Relaxed structures: In3AlP2As2

The amount of Hg in In3AlP2As2 was varied, by putting it in place of one In atom (site 1 of 2) in cells of 32 and 16 atoms. In each cell the atoms and the lattice relaxed.

In3AlP2As2 (Amm2), relaxed in r2SCAN+SOC (our DFT code):
{"group": "Amm2", "cell": {"a": 4.16, "b": 8.349, "c": 11.794}, "sites": [["Al", "2b", 0.5, 0, 0.3708], ["As", "4e", 0.5, 0.239, 0.4944], ["In", "2b", 0.5, 0, 0.8722], ["In", "4d", 0, 0.2489, 0.129], ["P", "2a", 0, 0, 0.2604], ["P", "2a", 0, 0, 0.7499]]}

In3AlP2As2 (Amm2), relaxed in LDA (CP2K):
{"group": "Amm2", "cell": {"a": 4.121, "b": 8.264, "c": 11.671}, "sites": [["Al", "2b", 0.5, 0, 0.3703], ["As", "4e", 0.5, 0.2388, 0.4945], ["In", "2b", 0.5, 0, 0.8723], ["In", "4d", 0, 0.2488, 0.1291], ["P", "2a", 0, 0, 0.2602], ["P", "2a", 0, 0, 0.7501]]}

Hg substituting for In (site 1 of 2) in In3AlP2As2 (Amm2), 8.33% Hg, relaxed in r2SCAN (our DFT code):
32
Lattice="0 -8.3533 -0.0131 -8.2618 -4.1859 -5.9337 8.2618 -4.1859 -5.9337" pbc="T T T"
Al -2.056 -12.56 -10.352
Al 2.056 -12.56 -10.352
In -2.043 -8.362 -10.349
In 2.043 -8.362 -10.349
P 0 -12.588 -9.07
P -4.115 -8.363 -8.889
P 0 -8.378 -8.879
P 4.115 -8.363 -8.889
Hg 0 -10.552 -7.576
In -4.075 -10.467 -7.471
In 4.075 -10.467 -7.471
In -4.12 -6.263 -7.461
In 0 -6.275 -7.483
In 4.12 -6.263 -7.461
As -6.174 -10.363 -5.893
As 6.174 -10.363 -5.893
As -2.017 -10.339 -5.86
As 2.017 -10.339 -5.86
As -6.193 -6.36 -5.862
As 6.193 -6.36 -5.862
As -2.057 -6.35 -5.853
As 2.057 -6.35 -5.853
Al -2.073 -8.357 -4.4
Al 2.073 -8.357 -4.4
In -2.073 -4.159 -4.419
In 2.073 -4.159 -4.419
P -4.148 -8.354 -3.091
P 0 -8.352 -3.09
P 4.148 -8.354 -3.091
P 0 -4.175 -2.958
In 0 -6.278 -1.544
In 0 -2.077 -1.529

Hg substituting for In (site 1 of 2) in In3AlP2As2 (Amm2), 8.33% Hg, relaxed in PBEsol (our DFT code):
32
Lattice="0 -8.324 -0.0115 -8.2304 -4.1701 -5.9083 8.2304 -4.1701 -5.9083" pbc="T T T"
Al -2.047 -12.513 -10.3
Al 2.047 -12.513 -10.3
In -2.033 -8.326 -10.305
In 2.033 -8.326 -10.305
P 0 -12.536 -9.017
P -4.098 -8.333 -8.851
P 4.098 -8.333 -8.851
P 0 -8.354 -8.836
Hg 0 -10.508 -7.549
In 0 -6.252 -7.455
In -4.057 -10.43 -7.438
In 4.057 -10.43 -7.438
In -4.103 -6.24 -7.431
In 4.103 -6.24 -7.431
As -6.15 -10.324 -5.87
As 6.15 -10.324 -5.87
As -1.996 -10.305 -5.844
As 1.996 -10.305 -5.844
As -6.17 -6.334 -5.837
As -2.047 -6.326 -5.829
As 2.047 -6.326 -5.829
As 6.17 -6.334 -5.837
Al -2.067 -8.331 -4.376
Al 2.067 -8.331 -4.376
In -2.068 -4.142 -4.4
In 2.068 -4.142 -4.4
P -4.132 -8.325 -3.071
P 0 -8.323 -3.072
P 4.132 -8.325 -3.071
P 0 -4.161 -2.947
In 0 -6.257 -1.54
In 0 -2.07 -1.525

Hg substituting for In (site 1 of 2) in In3AlP2As2 (Amm2), 8.33% Hg, relaxed in HSE06 (our DFT code):
32
Lattice="0 -8.3336 -0.0192 -8.2638 -4.1804 -5.9463 8.2638 -4.1804 -5.9463" pbc="T T T"
Al -2.055 -12.538 -10.371
Al 2.055 -12.538 -10.371
In -2.046 -8.354 -10.374
In 2.046 -8.354 -10.374
P 0 -12.557 -9.09
P 0 -8.36 -8.912
P -4.117 -8.349 -8.915
P 4.117 -8.349 -8.915
Hg 0 -10.519 -7.578
In -4.08 -10.446 -7.49
In 4.08 -10.446 -7.49
In -4.121 -6.258 -7.479
In 0 -6.266 -7.496
In 4.121 -6.258 -7.479
As -6.178 -10.341 -5.912
As -2.022 -10.318 -5.88
As 2.022 -10.318 -5.88
As 6.178 -10.341 -5.912
As -6.194 -6.351 -5.882
As 6.194 -6.351 -5.882
As -2.058 -6.34 -5.872
As 2.058 -6.34 -5.872
Al -2.076 -8.342 -4.407
Al 2.076 -8.342 -4.407
In -2.074 -4.157 -4.429
In 2.074 -4.157 -4.429
P -4.149 -8.335 -3.097
P 0 -8.334 -3.098
P 4.149 -8.335 -3.097
P 0 -4.166 -2.972
In 0 -6.264 -1.551
In 0 -2.077 -1.533

Hg substituting for In (site 1 of 2) in In3AlP2As2 (Amm2), 8.33% Hg, relaxed in LDA (CP2K):
32
Lattice="0 -8.2656 -0.011 -8.1783 -4.1406 -5.8691 8.1783 -4.1406 -5.8691" pbc="T T T"
Al -2.033 -12.424 -10.231
Al 2.033 -12.424 -10.231
In -2.02 -8.268 -10.238
In 2.02 -8.268 -10.238
P 0 -12.444 -8.958
P -4.072 -8.275 -8.792
P 0 -8.294 -8.777
P 4.072 -8.275 -8.792
Hg 0 -10.429 -7.488
In -4.033 -10.358 -7.388
In 4.033 -10.358 -7.388
In -4.078 -6.195 -7.381
In 0 -6.204 -7.405
In 4.078 -6.195 -7.381
As -6.112 -10.249 -5.83
As -1.985 -10.232 -5.805
As 1.985 -10.232 -5.805
As 6.112 -10.249 -5.83
As -6.131 -6.291 -5.798
As -2.034 -6.284 -5.79
As 2.034 -6.284 -5.79
As 6.131 -6.291 -5.798
In -2.055 -4.114 -4.372
In 2.055 -4.114 -4.372
Al -2.054 -8.273 -4.349
Al 2.054 -8.273 -4.349
P -4.106 -8.266 -3.053
P 0 -8.265 -3.055
P 4.106 -8.266 -3.053
P 0 -4.132 -2.928
In 0 -6.215 -1.528
In 0 -2.054 -1.514

Hg substituting for In (site 1 of 2) in In3AlP2As2 (Amm2), 16.7% Hg, relaxed in r2SCAN (our DFT code):
16
Lattice="8.2128 0 0 -4.1064 -4.1998 -5.963 4.1064 4.155 -5.9312" pbc="T T T"
In 2.04 -0.015 -10.37
In 6.173 -0.015 -10.37
P 0 -0.035 -8.888
P 4.106 -0.024 -8.901
Hg 0 -2.216 -7.61
In 4.106 -2.126 -7.475
In 4.106 2.074 -7.462
In 8.213 2.067 -7.481
As 2.008 -2 -5.89
As 6.205 -2 -5.89
As 2.048 1.993 -5.85
As 6.165 1.993 -5.85
Al 2.055 -0.022 -4.406
Al 6.158 -0.022 -4.406
P 4.106 -0.053 -3.122
P 8.213 -0.001 -3.076

Hg substituting for In (site 1 of 2) in In3AlP2As2 (Amm2), 16.7% Hg, relaxed in PBEsol (our DFT code):
16
Lattice="8.1904 0 0 -4.0952 -4.1781 -5.9309 4.0952 4.1394 -5.9034" pbc="T T T"
In 2.034 -0.004 -10.318
In 6.156 -0.004 -10.318
P 4.095 -0.023 -8.856
P 0 -0.037 -8.842
Hg 0 -2.199 -7.579
In 4.095 -2.113 -7.426
In 4.095 2.068 -7.426
In 8.19 2.061 -7.445
As 1.987 -1.989 -5.872
As 6.203 -1.989 -5.872
As 2.042 1.988 -5.822
As 6.148 1.988 -5.822
Al 2.048 -0.024 -4.378
Al 6.142 -0.024 -4.378
P 4.095 -0.049 -3.099
P 8.19 0.001 -3.053

Hg substituting for In (site 1 of 2) in In3AlP2As2 (Amm2), 16.7% Hg, relaxed in r2SCAN+SOC (our DFT code):
16
Lattice="8.2061 0 0 -4.1031 -4.1988 -5.9541 4.1031 4.1559 -5.9237" pbc="T T T"
In 2.038 -0.015 -10.357
In 6.168 -0.015 -10.357
P 0 -0.037 -8.872
P 4.103 -0.023 -8.888
Hg 0 -2.21 -7.601
In 4.103 -2.126 -7.466
In 4.103 2.074 -7.452
In 8.206 2.068 -7.474
As 2.003 -2 -5.883
As 6.203 -2 -5.883
As 2.046 1.993 -5.842
As 6.161 1.993 -5.842
Al 2.054 -0.021 -4.4
Al 6.152 -0.021 -4.4
P 4.103 -0.045 -3.111
P 8.206 -0.002 -3.071

Hg substituting for In (site 1 of 2) in In3AlP2As2 (Amm2), 16.7% Hg, relaxed in HSE06 (our DFT code):
16
Lattice="8.1873 0 0 -4.0936 -4.2075 -5.9807 4.0936 4.1531 -5.9422" pbc="T T T"
In 2.032 -0.033 -10.394
In 6.155 -0.033 -10.394
P 4.094 -0.026 -8.924
P 8.187 -0.034 -8.911
Hg 0 -2.219 -7.634
In 4.094 -2.134 -7.513
In 4.094 2.065 -7.478
In 8.187 2.059 -7.502
As 2.005 -2.007 -5.898
As 6.183 -2.007 -5.898
As 2.04 1.991 -5.865
As 6.147 1.991 -5.865
Al 2.052 -0.023 -4.415
Al 6.135 -0.023 -4.415
P 4.094 -0.05 -3.121
P 8.187 -0.006 -3.08

Hg substituting for In (site 1 of 2) in In3AlP2As2 (Amm2), 16.7% Hg, relaxed in LDA (CP2K):
16
Lattice="8.1432 0 0 -4.0716 -4.1459 -5.887 4.0716 4.1118 -5.8629" pbc="T T T"
In 2.023 0 -10.245
In 6.121 0 -10.245
P 0 -0.033 -8.78
P 4.072 -0.021 -8.793
Hg 0 -2.175 -7.514
In 4.072 -2.098 -7.37
In 4.072 2.057 -7.374
In 8.143 2.052 -7.392
As 1.977 -1.972 -5.83
As 6.167 -1.972 -5.83
As 2.03 1.973 -5.782
As 6.113 1.973 -5.782
Al 2.037 -0.022 -4.348
Al 6.106 -0.022 -4.348
P 4.072 -0.045 -3.079
P 8.143 0.002 -3.036
